Relaxed structures: WMo6

Biaxial strain was applied to WMo6 in the (001) plane. Positive strain is tensile. Indices refer to the conventional cell of the ordered crystal (Fmmm). On the cubic axes of the simpler crystal in which Mo and W aren't told apart, (001) is of the type {110}. The atoms and the rest of the lattice relaxed, so that the only stress is the imposed one.

WMo6 (Fmmm), +0.75% biaxial strain in the (001) plane, relaxed in PBEsol (VASP):
{"group": "Fmmm", "cell": {"a": 3.156, "b": 4.466, "c": 30.849}, "sites": [["Mo", "8i", 0, 0, 0.1431], ["Mo", "8i", 0, 0, 0.2856], ["Mo", "8i", 0, 0, 0.4282], ["W", "4a", 0, 0, 0]]}

WMo6 (Fmmm), +0.75% biaxial strain in the (001) plane, relaxed in r2SCAN+rVV10 (VASP):
{"group": "Fmmm", "cell": {"a": 3.171, "b": 4.485, "c": 31.011}, "sites": [["Mo", "8i", 0, 0, 0.1429], ["Mo", "8i", 0, 0, 0.2857], ["Mo", "8i", 0, 0, 0.4286], ["W", "4a", 0, 0, 0]]}

WMo6 (Fmmm), +1.5% biaxial strain in the (001) plane, relaxed in PBEsol (VASP):
{"group": "Fmmm", "cell": {"a": 3.179, "b": 4.499, "c": 30.646}, "sites": [["Mo", "8i", 0, 0, 0.1431], ["Mo", "8i", 0, 0, 0.2856], ["Mo", "8i", 0, 0, 0.4282], ["W", "4a", 0, 0, 0]]}

WMo6 (Fmmm), +1.5% biaxial strain in the (001) plane, relaxed in r2SCAN+rVV10 (VASP):
{"group": "Fmmm", "cell": {"a": 3.195, "b": 4.518, "c": 30.808}, "sites": [["Mo", "8i", 0, 0, 0.143], ["Mo", "8i", 0, 0, 0.2857], ["Mo", "8i", 0, 0, 0.4286], ["W", "4a", 0, 0, 0]]}

WMo6 (Fmmm), +2.25% biaxial strain in the (001) plane, relaxed in PBEsol (VASP):
{"group": "Fmmm", "cell": {"a": 3.203, "b": 4.533, "c": 30.444}, "sites": [["Mo", "8i", 0, 0, 0.1431], ["Mo", "8i", 0, 0, 0.2856], ["Mo", "8i", 0, 0, 0.4282], ["W", "4a", 0, 0, 0]]}

WMo6 (Fmmm), +2.25% biaxial strain in the (001) plane, relaxed in r2SCAN+rVV10 (VASP):
{"group": "Fmmm", "cell": {"a": 3.218, "b": 4.551, "c": 30.607}, "sites": [["Mo", "8i", 0, 0, 0.143], ["Mo", "8i", 0, 0, 0.2857], ["Mo", "8i", 0, 0, 0.4286], ["W", "4a", 0, 0, 0]]}

WMo6 (Fmmm), +2.25% biaxial strain in the (001) plane, other dimensions held, relaxed in PBEsol (VASP):
{"group": "Fmmm", "cell": {"a": 3.203, "b": 4.533, "c": 31.057}, "sites": [["Mo", "8i", 0, 0, 0.1431], ["Mo", "8i", 0, 0, 0.2857], ["Mo", "8i", 0, 0, 0.4283], ["W", "4a", 0, 0, 0]]}

WMo6 (Fmmm), +2.25% biaxial strain in the (001) plane, other dimensions held, relaxed in r2SCAN+rVV10 (VASP):
{"group": "Fmmm", "cell": {"a": 3.218, "b": 4.551, "c": 31.215}, "sites": [["Mo", "8i", 0, 0, 0.1429], ["Mo", "8i", 0, 0, 0.2857], ["Mo", "8i", 0, 0, 0.4287], ["W", "4a", 0, 0, 0]]}
